Relaxed structures: UPt

Films of UPt with (11-20) faces were cut to different thicknesses. Each has the bulk's composition, and bare surfaces. The in-plane lattice was held at the bulk's, and all atoms relaxed.

UPt (R-3m), spin-polarized, relaxed in PBEsol:
{"group": "R-3m", "cell": {"a": 2.855, "c": 15.205}, "sites": [["Pt", "3b", 0, 0, 0.5], ["U", "3a", 0, 0, 0]]}

UPt (R-3m), spin-polarized, relaxed in LDA:
{"group": "R-3m", "cell": {"a": 2.834, "c": 15.157}, "sites": [["Pt", "3b", 0, 0, 0.5], ["U", "3a", 0, 0, 0]]}

UPt (R-3m), spin-polarized, relaxed in r2SCAN (doubtful):
{"group": "R-3m", "cell": {"a": 2.96, "c": 15.069}, "sites": [["Pt", "3b", 0, 0, 0.5], ["U", "3a", 0, 0, 0]]}

The (11-20) surface of UPt (R-3m), 4.3 Å film, spin-polarized, relaxed in PBEsol:
6
Lattice="5.3295 -0.0091 0 -1.5217 4.7056 0 0 0 15.849" pbc="T T F"
U -0.761 2.353 6.538
Pt 2.665 -0.005 6.603
U 0 0 7.924
Pt 1.904 2.348 7.924
Pt 2.665 -0.005 9.246
U -0.761 2.353 9.311

The (11-20) surface of UPt (R-3m), 4.3 Å film, spin-polarized, relaxed in LDA:
6
Lattice="5.3105 -0.0023 0 -1.5103 4.6705 0 0 0 15.849" pbc="T T F"
U -0.755 2.335 6.503
Pt 2.655 -0.001 6.616
U 0 0 7.924
Pt 1.9 2.334 7.924
Pt 2.655 -0.001 9.233
U -0.755 2.335 9.346

The (11-20) surface of UPt (R-3m), 5.7 Å film, spin-polarized, relaxed in PBEsol:
8
Lattice="5.3295 -0.0091 0 -1.5217 4.7056 0 0 0 17.2735" pbc="T T F"
U -0.761 2.353 6.571
Pt 2.665 -0.005 6.759
U 0 0 7.79
Pt 1.904 2.348 7.771
Pt 2.665 -0.005 9.502
U -0.761 2.353 9.483
Pt 1.904 2.348 10.515
U 0 0 10.703

The (11-20) surface of UPt (R-3m), 5.7 Å film, spin-polarized, relaxed in LDA:
8
Lattice="5.3105 -0.0023 0 -1.5103 4.6705 0 0 0 17.2735" pbc="T T F"
U -0.755 2.335 6.585
Pt 2.655 -0.001 6.781
U 0 0 7.784
Pt 1.9 2.334 7.775
Pt 2.655 -0.001 9.499
U -0.755 2.335 9.489
Pt 1.9 2.334 10.493
U 0 0 10.688

The (11-20) surface of UPt (R-3m), 5.7 Å film, spin-polarized, relaxed in r2SCAN (doubtful):
8
Lattice="5.3054 -0.0804 0 -1.5775 4.8782 0 0 0 17.2735" pbc="T T F"
U -0.789 2.439 6.021
Pt 2.653 -0.04 6.817
Pt 1.864 2.399 7.377
U 0 0 8.137
U -0.789 2.439 9.136
Pt 2.653 -0.04 9.897
Pt 1.864 2.399 10.456
U 0 0 11.253

The (11-20) surface of UPt (R-3m), 7.1 Å film, spin-polarized, relaxed in PBEsol:
10
Lattice="5.3295 -0.0091 0 -1.5217 4.7056 0 0 0 18.698" pbc="T T F"
U -0.761 2.353 6.517
Pt 2.665 -0.005 6.703
U 0 0 7.85
Pt 1.904 2.348 7.843
Pt 2.665 -0.005 9.349
U -0.761 2.353 9.349
U 0 0 10.848
Pt 1.904 2.348 10.855
Pt 2.665 -0.005 11.995
U -0.761 2.353 12.181

The (11-20) surface of UPt (R-3m), 7.1 Å film, spin-polarized, relaxed in LDA:
10
Lattice="5.3105 -0.0023 0 -1.5103 4.6705 0 0 0 18.698" pbc="T T F"
U -0.755 2.335 6.549
Pt 2.655 -0.001 6.725
U 0 0 7.862
Pt 1.9 2.334 7.866
Pt 2.655 -0.001 9.349
U -0.755 2.335 9.349
U 0 0 10.836
Pt 1.9 2.334 10.832
Pt 2.655 -0.001 11.973
U -0.755 2.335 12.149

The (11-20) surface of UPt (R-3m), 8.5 Å film, spin-polarized, relaxed in PBEsol:
12
Lattice="5.3295 -0.0091 0 -1.5217 4.7056 0 0 0 20.1224" pbc="T T F"
U -0.761 2.353 6.511
Pt 2.665 -0.005 6.753
U 0 0 7.818
Pt 1.904 2.348 7.853
Pt 2.665 -0.005 9.439
U -0.761 2.353 9.378
U 0 0 10.745
Pt 1.904 2.348 10.684
Pt 2.665 -0.005 12.27
U -0.761 2.353 12.305
Pt 1.904 2.348 13.369
U 0 0 13.612

The (11-20) surface of UPt (R-3m), 8.5 Å film, spin-polarized, relaxed in LDA (doubtful):
12
Lattice="5.3105 -0.0023 0 -1.5103 4.6705 0 0 0 20.1224" pbc="T T F"
U -0.755 2.335 6.537
Pt 2.655 -0.001 6.775
U 0 0 7.789
Pt 1.9 2.334 7.877
Pt 2.655 -0.001 9.436
U -0.755 2.335 9.426
U 0 0 10.697
Pt 1.9 2.334 10.686
Pt 2.655 -0.001 12.245
U -0.755 2.335 12.333
Pt 1.9 2.334 13.347
U 0 0 13.586
